Relaxed structures: BaLaFeO4

Films of BaLaFeO4 with (100) faces were cut to different thicknesses. Each has the bulk's composition, and bare surfaces. Indices refer to the conventional cell of the ordered crystal (I4mm). The in-plane lattice was held at the bulk's, and all atoms relaxed.

The (100) surface of BaLaFeO4 (I4mm), 3.8 Å film, spin-polarized, relaxed in r2SCAN:
14
Lattice="13.5018 0 0 0 3.9093 0 0 0 14.8829" pbc="T T F"
O 8.862 1.955 5.98
O 11.917 0 6.079
Ba 6.361 1.955 6.133
Fe 12.246 1.955 6.435
O 4.399 0 6.898
La 9.588 0 6.968
O 0.41 1.955 7.26
O 7.161 0 7.623
La 2.838 1.955 7.915
O 11.15 1.955 7.985
Fe 5.495 0 8.448
Ba 13.112 0 8.75
O 5.166 1.955 8.804
O 2.111 0 8.903

The (100) surface of BaLaFeO4 (I4mm), 3.8 Å film, spin-polarized, relaxed in PBEsol:
14
Lattice="13.6445 0 0 0 3.7717 0 0 0 14.8829" pbc="T T F"
O 11.99 0 6.024
O 8.939 1.886 6.029
Ba 6.458 1.886 6.173
Fe 12.371 1.886 6.404
O 4.471 0 6.896
La 9.715 0 7.022
O 0.407 1.886 7.201
O 7.229 0 7.682
La 2.893 1.886 7.861
O 11.293 1.886 7.987
Fe 5.549 0 8.479
Ba 13.28 0 8.71
O 2.117 0 8.854
O 5.168 1.886 8.859

The (100) surface of BaLaFeO4 (I4mm), 5.6 Å film, spin-polarized, relaxed in r2SCAN:
21
Lattice="13.5018 0 0 0 3.9093 0 0 0 16.7659" pbc="T T F"
O 4.76 0 6.279
O 11.211 0 6.337
Ba 6.663 1.955 6.41
Fe 11.032 1.955 6.499
La 3.017 1.955 6.595
O 0.995 1.955 6.714
O 9.165 1.955 6.821
Ba 0.057 0 8.383
O 2.886 0 8.383
Fe 4.896 0 8.383
O 6.995 0 8.383
La 9.498 0 8.383
O 4.88 1.955 8.383
O 11.446 1.955 8.383
O 9.165 1.955 9.944
O 0.995 1.955 10.052
La 3.017 1.955 10.171
Fe 11.032 1.955 10.266
O 11.211 0 10.429
Ba 6.663 1.955 10.356
O 4.76 0 10.486

The (100) surface of BaLaFeO4 (I4mm), 5.6 Å film, spin-polarized, relaxed in PBEsol (doubtful):
21
Lattice="13.6445 0 0 0 3.7717 0 0 0 16.7659" pbc="T T F"
O 4.834 0 6.399
O 11.281 0 6.387
Ba 6.736 1.886 6.48
Fe 11.1 1.886 6.524
La 3.106 1.886 6.632
O 1.084 1.886 6.777
O 9.206 1.886 6.832
Ba 0.06 0 8.383
O 3.036 0 8.383
Fe 4.949 0 8.383
O 6.962 0 8.383
La 9.6 0 8.383
O 4.919 1.886 8.383
O 11.544 1.886 8.383
O 9.206 1.886 9.934
O 1.084 1.886 9.988
La 3.106 1.886 10.134
Fe 11.1 1.886 10.242
Ba 6.736 1.886 10.286
O 4.834 0 10.367
O 11.281 0 10.379

The (100) surface of BaLaFeO4 (I4mm), 7.5 Å film, spin-polarized, relaxed in r2SCAN:
28
Lattice="13.5018 0 0 0 3.9093 0 0 0 18.6488" pbc="T T F"
O 11.089 0 6.157
O 4.703 0 6.376
Fe 10.908 1.955 6.372
Ba 6.686 1.955 6.543
O 1.068 1.955 6.57
La 3.147 1.955 6.631
O 9.12 1.955 6.938
Ba 0.006 0 7.876
O 11.544 1.955 8.146
O 6.98 0 8.334
La 9.567 0 8.446
O 2.743 0 8.499
Fe 4.978 0 8.492
O 4.774 1.955 8.498
O 11.525 0 10.151
La 2.816 1.955 10.203
O 9.494 1.955 10.15
Fe 11.729 1.955 10.157
O 0.229 1.955 10.315
O 4.793 0 10.502
Ba 6.757 1.955 10.773
O 2.369 0 11.711
La 9.898 0 12.018
O 7.819 0 12.079
Ba 13.437 0 12.106
Fe 4.158 0 12.277
O 11.454 1.955 12.272
O 4.338 1.955 12.492

The (100) surface of BaLaFeO4 (I4mm), 7.5 Å film, spin-polarized, relaxed in PBEsol:
28
Lattice="13.6445 0 0 0 3.7717 0 0 0 18.6488" pbc="T T F"
O 11.315 0 6.234
Fe 11.079 1.886 6.413
O 4.747 0 6.538
O 1.05 1.886 6.613
La 3.118 1.886 6.709
Ba 6.782 1.886 6.662
O 9.255 1.886 6.898
Ba 13.635 0 7.965
O 7.208 0 8.35
O 11.594 1.886 8.274
La 9.636 0 8.408
O 2.711 0 8.461
Fe 4.896 0 8.504
O 4.853 1.886 8.513
O 11.675 0 10.136
Fe 11.718 1.886 10.145
La 2.814 1.886 10.241
O 9.533 1.886 10.188
O 0.386 1.886 10.299
O 4.772 0 10.375
Ba 6.813 1.886 10.684
O 2.433 0 11.751
La 9.94 0 11.94
O 7.872 0 12.035
Ba 13.604 0 11.987
O 11.57 1.886 12.111
Fe 4.257 0 12.236
O 4.493 1.886 12.415

The (100) surface of BaLaFeO4 (I4mm), 9.4 Å film, spin-polarized, relaxed in r2SCAN:
35
Lattice="13.5018 0 0 0 3.9093 0 0 0 20.5317" pbc="T T F"
O 4.625 0 6.247
O 11.238 0 6.29
Ba 6.696 1.955 6.401
Fe 11.07 1.955 6.439
La 2.996 1.955 6.553
O 0.938 1.955 6.679
O 9.205 1.955 6.819
Ba 0.027 0 8.22
O 7.1 0 8.158
Fe 4.794 0 8.293
La 9.567 0 8.304
O 4.81 1.955 8.293
O 11.437 1.955 8.322
O 2.782 0 8.398
O 4.849 0 10.266
O 11.314 0 10.266
O 0.698 1.955 10.266
La 2.893 1.955 10.266
Ba 6.708 1.955 10.266
O 9.315 1.955 10.266
Fe 11.307 1.955 10.266
O 2.782 0 12.133
Fe 4.794 0 12.239
La 9.567 0 12.228
O 4.81 1.955 12.239
O 11.437 1.955 12.21
Ba 0.027 0 12.312
O 7.1 0 12.374
O 9.205 1.955 13.713
O 0.938 1.955 13.853
La 2.996 1.955 13.979
Ba 6.696 1.955 14.131
Fe 11.07 1.955 14.093
O 11.238 0 14.242
O 4.625 0 14.284

The (100) surface of BaLaFeO4 (I4mm), 9.4 Å film, spin-polarized, relaxed in PBEsol:
35
Lattice="13.6445 0 0 0 3.7717 0 0 0 20.5317" pbc="T T F"
O 4.711 0 6.399
O 11.364 0 6.357
Ba 6.784 1.886 6.506
Fe 11.16 1.886 6.511
O 0.989 1.886 6.748
La 3.046 1.886 6.665
O 9.269 1.886 6.9
Ba 0.022 0 8.239
O 7.16 0 8.238
Fe 4.868 0 8.366
La 9.661 0 8.39
O 4.853 1.886 8.367
O 11.519 1.886 8.413
O 2.8 0 8.452
O 4.871 0 10.266
O 11.474 0 10.266
O 0.69 1.886 10.266
La 2.891 1.886 10.266
Ba 6.796 1.886 10.266
O 9.366 1.886 10.266
Fe 11.501 1.886 10.266
O 2.8 0 12.079
La 9.661 0 12.141
O 11.519 1.886 12.118
Fe 4.868 0 12.166
O 4.853 1.886 12.165
Ba 0.022 0 12.293
O 7.16 0 12.293
O 9.269 1.886 13.631
O 0.989 1.886 13.784
La 3.046 1.886 13.867
Ba 6.784 1.886 14.026
Fe 11.16 1.886 14.021
O 4.711 0 14.133
O 11.364 0 14.174
